Relaxed structures: Sr5SSe4

Films of Sr5SSe4 with (100) faces were cut to different thicknesses. Each has the bulk's composition, and bare surfaces. Indices refer to the conventional cell of the ordered crystal (I4/mmm). On the cubic axes of the simpler crystal in which S and Se aren't told apart, (100) is of the type {110}. The in-plane lattice was held at the bulk's, and all atoms relaxed.

Sr5SSe4 (I4/mmm), relaxed in r2SCAN+SOC:
{"group": "I4/mmm", "cell": {"a": 4.406, "c": 31.132}, "sites": [["S", "2b", 0, 0, 0.5], ["Se", "4e", 0, 0, 0.0992], ["Se", "4e", 0, 0, 0.3008], ["Sr", "2a", 0, 0, 0], ["Sr", "4e", 0, 0, 0.1998], ["Sr", "4e", 0, 0, 0.4023]]}

The (100) surface of Sr5SSe4 (I4/mmm), 4.4 Å film, relaxed in HSE06:
20
Lattice="31.1122 0 0 0 4.4037 0 0 0 15.176" pbc="T T F"
Se 12.434 2.202 6.331
Se 18.679 2.202 6.331
Se 6.172 2.202 6.513
Se 24.94 2.202 6.513
Sr 15.556 2.202 6.598
Sr 9.318 2.202 6.733
Sr 21.794 2.202 6.733
S 0 2.202 6.823
Sr 3.033 2.202 6.92
Sr 28.079 2.202 6.92
Sr 12.523 0 8.256
Sr 18.589 0 8.256
Sr 6.238 0 8.443
S 15.556 0 8.353
Sr 24.874 0 8.443
Sr 0 0 8.578
Se 9.384 0 8.663
Se 21.728 0 8.663
Se 3.122 0 8.845
Se 27.99 0 8.845

The (100) surface of Sr5SSe4 (I4/mmm), 4.4 Å film, relaxed in PBEsol:
20
Lattice="30.7474 0 0 0 4.352 0 0 0 15.176" pbc="T T F"
Se 12.285 2.176 6.326
Se 18.462 2.176 6.326
Se 6.096 2.176 6.531
Se 24.652 2.176 6.531
Sr 15.374 2.176 6.568
Sr 9.205 2.176 6.716
Sr 21.543 2.176 6.716
S 0 2.176 6.852
Sr 2.996 2.176 6.926
Sr 27.752 2.176 6.926
Sr 12.378 0 8.25
S 15.374 0 8.324
Sr 18.369 0 8.25
Sr 6.169 0 8.46
Sr 24.579 0 8.46
Sr 0 0 8.608
Se 9.278 0 8.645
Se 21.469 0 8.645
Se 3.089 0 8.85
Se 27.659 0 8.85

The (100) surface of Sr5SSe4 (I4/mmm), 4.4 Å film, relaxed in r2SCAN:
20
Lattice="31.1321 0 0 0 4.4062 0 0 0 15.176" pbc="T T F"
Se 12.441 2.203 6.328
Se 18.691 2.203 6.328
Se 6.175 2.203 6.519
Se 24.957 2.203 6.519
Sr 15.566 2.203 6.58
Sr 9.323 2.203 6.72
Sr 21.81 2.203 6.72
S 0 2.203 6.829
Sr 3.036 2.203 6.917
Sr 28.096 2.203 6.917
Sr 12.53 0 8.259
S 15.566 0 8.347
Sr 18.602 0 8.259
Sr 6.244 0 8.456
Sr 24.889 0 8.456
Sr 0 0 8.596
Se 9.391 0 8.657
Se 21.741 0 8.657
Se 3.125 0 8.848
Se 28.007 0 8.848

The (100) surface of Sr5SSe4 (I4/mmm), 4.4 Å film, relaxed in r2SCAN+SOC:
20
Lattice="31.1321 0 0 0 4.4062 0 0 0 15.176" pbc="T T F"
Se 12.442 2.203 6.338
Se 18.69 2.203 6.338
Se 6.177 2.203 6.515
Se 24.955 2.203 6.515
Sr 15.566 2.203 6.593
Sr 9.324 2.203 6.724
Sr 21.808 2.203 6.724
S 0 2.203 6.816
Sr 3.036 2.203 6.907
Sr 28.096 2.203 6.907
Sr 12.53 0 8.269
Sr 18.602 0 8.269
S 15.566 0 8.36
Sr 6.242 0 8.452
Sr 24.89 0 8.452
Sr 0 0 8.583
Se 9.389 0 8.661
Se 21.743 0 8.661
Se 3.124 0 8.838
Se 28.008 0 8.838

The (100) surface of Sr5SSe4 (I4/mmm), 6.5 Å film, relaxed in HSE06:
30
Lattice="31.1122 0 0 0 4.4037 0 0 0 17.352" pbc="T T F"
Se 6.17 2.202 6.46
Se 12.448 2.202 6.474
Se 18.665 2.202 6.474
Se 24.942 2.202 6.46
S 0 2.202 6.6
Sr 3.008 2.202 6.606
Sr 9.308 2.202 6.6
Sr 21.804 2.202 6.6
Sr 28.104 2.202 6.606
Sr 15.556 2.202 6.69
Sr 0 0 8.676
Se 3.08 0 8.676
Sr 6.188 0 8.676
Se 9.323 0 8.676
Sr 12.473 0 8.676
S 15.556 0 8.676
Sr 18.639 0 8.676
Se 21.789 0 8.676
Sr 24.924 0 8.676
Se 28.033 0 8.676
Sr 3.008 2.202 10.746
Sr 15.556 2.202 10.662
Sr 28.104 2.202 10.746
S 0 2.202 10.752
Sr 9.308 2.202 10.752
Sr 21.804 2.202 10.752
Se 6.17 2.202 10.892
Se 12.448 2.202 10.878
Se 18.665 2.202 10.878
Se 24.942 2.202 10.892

The (100) surface of Sr5SSe4 (I4/mmm), 6.5 Å film, relaxed in PBEsol:
30
Lattice="30.7474 0 0 0 4.352 0 0 0 17.352" pbc="T T F"
Se 6.098 2.176 6.482
Se 12.3 2.176 6.495
Se 18.447 2.176 6.495
Se 24.649 2.176 6.482
S 0 2.176 6.622
Sr 2.975 2.176 6.62
Sr 9.199 2.176 6.614
Sr 21.548 2.176 6.614
Sr 27.772 2.176 6.62
Sr 15.374 2.176 6.704
Sr 0 0 8.676
Se 3.048 0 8.676
Sr 6.119 0 8.676
Se 9.216 0 8.676
Sr 12.327 0 8.676
S 15.374 0 8.676
Sr 18.42 0 8.676
Se 21.531 0 8.676
Sr 24.629 0 8.676
Se 27.699 0 8.676
Sr 15.374 2.176 10.648
S 0 2.176 10.73
Sr 2.975 2.176 10.732
Sr 9.199 2.176 10.738
Sr 21.548 2.176 10.738
Sr 27.772 2.176 10.732
Se 6.098 2.176 10.87
Se 12.3 2.176 10.857
Se 18.447 2.176 10.857
Se 24.649 2.176 10.87

The (100) surface of Sr5SSe4 (I4/mmm), 6.5 Å film, relaxed in r2SCAN:
30
Lattice="31.1321 0 0 0 4.4062 0 0 0 17.352" pbc="T T F"
Se 6.177 2.203 6.461
Se 12.456 2.203 6.475
Se 18.676 2.203 6.475
Se 24.955 2.203 6.461
S 0 2.203 6.598
Sr 3.014 2.203 6.6
Sr 9.316 2.203 6.594
Sr 21.817 2.203 6.594
Sr 28.118 2.203 6.6
Sr 15.566 2.203 6.682
Sr 0 0 8.676
Se 3.083 0 8.676
Sr 6.194 0 8.676
Se 9.33 0 8.676
Sr 12.481 0 8.676
S 15.566 0 8.676
Sr 18.651 0 8.676
Se 21.802 0 8.676
Sr 24.938 0 8.676
Se 28.049 0 8.676
Sr 15.566 2.203 10.67
S 0 2.203 10.754
Sr 3.014 2.203 10.752
Sr 9.316 2.203 10.758
Sr 21.817 2.203 10.758
Sr 28.118 2.203 10.752
Se 6.177 2.203 10.891
Se 12.456 2.203 10.877
Se 18.676 2.203 10.877
Se 24.955 2.203 10.891

The (100) surface of Sr5SSe4 (I4/mmm), 6.5 Å film, relaxed in r2SCAN+SOC:
30
Lattice="31.1321 0 0 0 4.4062 0 0 0 17.352" pbc="T T F"
Se 6.177 2.203 6.461
Se 12.456 2.203 6.475
Se 18.676 2.203 6.475
Se 24.956 2.203 6.461
S 0 2.203 6.598
Sr 3.014 2.203 6.6
Sr 9.316 2.203 6.594
Sr 21.817 2.203 6.594
Sr 28.118 2.203 6.6
Sr 15.566 2.203 6.682
Sr 0 0 8.676
Se 3.083 0 8.676
Sr 6.194 0 8.676
Se 9.33 0 8.676
Sr 12.481 0 8.676
S 15.566 0 8.676
Sr 18.651 0 8.676
Se 21.802 0 8.676
Sr 24.938 0 8.676
Se 28.049 0 8.676
Sr 15.566 2.203 10.67
S 0 2.203 10.754
Sr 3.014 2.203 10.752
Sr 9.316 2.203 10.758
Sr 21.817 2.203 10.758
Sr 28.118 2.203 10.752
Se 6.177 2.203 10.891
Se 12.456 2.203 10.877
Se 18.676 2.203 10.877
Se 24.956 2.203 10.891

The (100) surface of Sr5SSe4 (I4/mmm), 8.7 Å film, relaxed in HSE06:
40
Lattice="31.1122 0 0 0 4.4037 0 0 0 19.5279" pbc="T T F"
Se 6.159 2.202 6.445
Se 12.44 2.202 6.377
Se 18.672 2.202 6.377
Se 24.953 2.202 6.445
Sr 9.307 2.202 6.621
Sr 21.806 2.202 6.621
S 0 2.202 6.719
Sr 3.009 2.202 6.724
Sr 15.556 2.202 6.657
Sr 28.104 2.202 6.724
Sr 12.488 0 8.445
Sr 18.624 0 8.445
Sr 6.206 0 8.525
S 15.556 0 8.539
Sr 24.906 0 8.525
Se 9.339 0 8.629
Se 21.773 0 8.629
Sr 0 0 8.651
Se 3.09 0 8.727
Se 28.022 0 8.727
Se 12.466 2.202 10.801
Se 18.646 2.202 10.801
Se 6.217 2.202 10.899
Sr 15.556 2.202 10.877
Se 24.895 2.202 10.899
S 0 2.202 10.989
Sr 9.35 2.202 11.003
Sr 21.762 2.202 11.003
Sr 3.068 2.202 11.083
Sr 28.044 2.202 11.083
Sr 12.547 0 12.804
S 15.556 0 12.809
Sr 18.565 0 12.804
Sr 0 0 12.87
Sr 6.249 0 12.907
Sr 24.863 0 12.907
Se 9.397 0 13.083
Se 21.715 0 13.083
Se 3.116 0 13.15
Se 27.997 0 13.15

The (100) surface of Sr5SSe4 (I4/mmm), 8.7 Å film, relaxed in PBEsol:
40
Lattice="30.7474 0 0 0 4.352 0 0 0 19.5279" pbc="T T F"
Se 12.294 2.176 6.418
Se 18.453 2.176 6.418
Se 6.088 2.176 6.483
Se 24.659 2.176 6.483
Sr 9.198 2.176 6.647
Sr 21.55 2.176 6.647
Sr 2.975 2.176 6.746
Sr 15.374 2.176 6.685
Sr 27.772 2.176 6.746
S 0 2.176 6.756
Sr 12.342 0 8.474
Sr 18.406 0 8.474
Sr 6.135 0 8.55
Se 9.231 0 8.647
S 15.374 0 8.562
Se 21.516 0 8.647
Sr 24.612 0 8.55
Sr 0 0 8.678
Se 3.057 0 8.742
Se 27.69 0 8.742
Se 12.317 2.176 10.786
Sr 15.374 2.176 10.85
Se 18.431 2.176 10.786
Se 6.142 2.176 10.88
Se 24.605 2.176 10.88
S 0 2.176 10.966
Sr 9.239 2.176 10.978
Sr 21.509 2.176 10.978
Sr 3.032 2.176 11.054
Sr 27.715 2.176 11.054
Sr 0 0 12.843
Sr 12.399 0 12.782
S 15.374 0 12.772
Sr 18.349 0 12.782
Sr 6.176 0 12.881
Sr 24.571 0 12.881
Se 9.285 0 13.045
Se 21.462 0 13.045
Se 3.08 0 13.11
Se 27.668 0 13.11

The (100) surface of Sr5SSe4 (I4/mmm), 8.7 Å film, relaxed in r2SCAN:
40
Lattice="31.1321 0 0 0 4.4062 0 0 0 19.5279" pbc="T T F"
Se 6.165 2.203 6.448
Se 12.449 2.203 6.382
Se 18.683 2.203 6.382
Se 24.967 2.203 6.448
Sr 9.313 2.203 6.613
Sr 21.819 2.203 6.613
S 0 2.203 6.716
Sr 3.013 2.203 6.715
Sr 15.566 2.203 6.65
Sr 28.119 2.203 6.715
Sr 6.21 0 8.532
Sr 12.495 0 8.454
S 15.566 0 8.546
Sr 18.637 0 8.454
Sr 24.922 0 8.532
Se 9.345 0 8.63
Se 21.787 0 8.63
Sr 0 0 8.656
Se 3.093 0 8.727
Se 28.039 0 8.727
Se 12.473 2.203 10.801
Se 18.659 2.203 10.801
Se 6.221 2.203 10.898
Sr 15.566 2.203 10.872
Se 24.911 2.203 10.898
S 0 2.203 10.982
Sr 9.356 2.203 10.996
Sr 21.777 2.203 10.996
Sr 3.071 2.203 11.074
Sr 28.061 2.203 11.074
Sr 12.553 0 12.813
S 15.566 0 12.812
Sr 18.579 0 12.813
Sr 0 0 12.878
Sr 6.253 0 12.915
Sr 24.879 0 12.915
Se 3.117 0 13.146
Se 9.401 0 13.08
Se 21.731 0 13.08
Se 28.015 0 13.146

The (100) surface of Sr5SSe4 (I4/mmm), 8.7 Å film, relaxed in r2SCAN+SOC:
40
Lattice="31.1321 0 0 0 4.4062 0 0 0 19.5279" pbc="T T F"
Se 6.164 2.203 6.449
Se 12.449 2.203 6.381
Se 18.683 2.203 6.381
Se 24.968 2.203 6.449
Sr 9.313 2.203 6.613
Sr 15.566 2.203 6.649
Sr 21.819 2.203 6.613
S 0 2.203 6.717
Sr 3.013 2.203 6.716
Sr 28.119 2.203 6.716
Sr 6.21 0 8.532
Sr 12.495 0 8.453
S 15.566 0 8.544
Sr 18.637 0 8.453
Sr 24.922 0 8.532
Se 9.345 0 8.63
Se 21.787 0 8.63
Sr 0 0 8.658
Se 3.093 0 8.728
Se 28.039 0 8.728
Se 12.473 2.203 10.8
Se 18.659 2.203 10.8
Se 6.221 2.203 10.898
Sr 15.566 2.203 10.87
Se 24.911 2.203 10.898
S 0 2.203 10.983
Sr 9.356 2.203 10.996
Sr 21.776 2.203 10.996
Sr 3.071 2.203 11.075
Sr 28.061 2.203 11.075
Sr 12.553 0 12.812
S 15.566 0 12.811
Sr 18.579 0 12.812
Sr 0 0 12.879
Sr 6.253 0 12.915
Sr 24.879 0 12.915
Se 3.117 0 13.147
Se 9.402 0 13.079
Se 21.73 0 13.079
Se 28.015 0 13.147
